Relaxed structures: K2WCl6

In K2WCl6, one K atom in 8 was replaced by Rb, Cs or Tl. All runs used one cell of 36 atoms, in which the atoms and the lattice relaxed.

Rb substituting for K in K2WCl6 (Fm-3m), 1 in 8, relaxed in PBE (VASP):
{"group": "P-43m", "cell": {"a": 10.017}, "sites": [["Cl", "12i", 0.0107, 0.2487, 0.7513], ["Cl", "12i", 0.2479, 0.2479, 0.5136], ["K", "1a", 0, 0, 0], ["K", "3c", 0, 0.5, 0.5], ["K", "3d", 0, 0, 0.5], ["Rb", "1b", 0.5, 0.5, 0.5], ["W", "4e", 0.2482, 0.2482, 0.7518]]}

Cs substituting for K in K2WCl6 (Fm-3m), 1 in 8, relaxed in PBE (VASP):
{"group": "P-43m", "cell": {"a": 10.061}, "sites": [["Cl", "12i", 0.0093, 0.2467, 0.7533], ["Cl", "12i", 0.2446, 0.2446, 0.5168], ["Cs", "1b", 0.5, 0.5, 0.5], ["K", "1a", 0, 0, 0], ["K", "3c", 0, 0.5, 0.5], ["K", "3d", 0, 0, 0.5], ["W", "4e", 0.2454, 0.2454, 0.7546]]}

Tl substituting for K in K2WCl6 (Fm-3m), 1 in 8, relaxed in PBE (VASP):
{"group": "P-43m", "cell": {"a": 10.0}, "sites": [["Cl", "12i", 0.0111, 0.2494, 0.7506], ["Cl", "12i", 0.2496, 0.2496, 0.5126], ["K", "1a", 0, 0, 0], ["K", "3c", 0, 0.5, 0.5], ["K", "3d", 0, 0, 0.5], ["Tl", "1b", 0.5, 0.5, 0.5], ["W", "4e", 0.2493, 0.2493, 0.7507]]}
